Relaxed structures: PrCo2Si2

Films of PrCo2Si2 with (100) faces were cut to different thicknesses. Each has the bulk's composition, and bare surfaces. The in-plane lattice was held at the bulk's, and all atoms relaxed.

PrCo2Si2 (I4/mmm), spin-polarized, relaxed in PBEsol:
{"group": "I4/mmm", "cell": {"a": 3.89, "c": 9.682}, "sites": [["Co", "4d", 0, 0.5, 0.25], ["Pr", "2a", 0, 0, 0], ["Si", "4e", 0, 0, 0.3702]]}

The (100) surface of PrCo2Si2 (I4/mmm), 3.9 Å film, spin-polarized, relaxed in PBEsol:
10
Lattice="9.6822 0 0 0 3.8901 0 0 0 14.9479" pbc="T T F"
Si 1.293 1.945 6.133
Si 8.389 1.945 6.133
Co 1.963 0 6.958
Co 7.72 0 6.958
Pr 4.841 1.945 7.061
Pr 0 0 7.887
Co 2.879 1.945 7.99
Co 6.804 1.945 7.99
Si 3.548 0 8.815
Si 6.134 0 8.815

The (100) surface of PrCo2Si2 (I4/mmm), 5.8 Å film, spin-polarized, relaxed in PBEsol:
15
Lattice="9.6822 0 0 0 3.8901 0 0 0 16.8959" pbc="T T F"
Pr 4.841 1.945 6.388
Si 1.332 1.945 6.457
Si 8.351 1.945 6.457
Co 2.376 0 6.69
Co 7.306 0 6.69
Pr 0 0 8.448
Si 3.643 0 8.448
Si 6.039 0 8.448
Co 2.489 1.945 8.448
Co 7.194 1.945 8.448
Co 2.376 0 10.205
Co 7.306 0 10.205
Si 1.332 1.945 10.439
Si 8.351 1.945 10.439
Pr 4.841 1.945 10.508
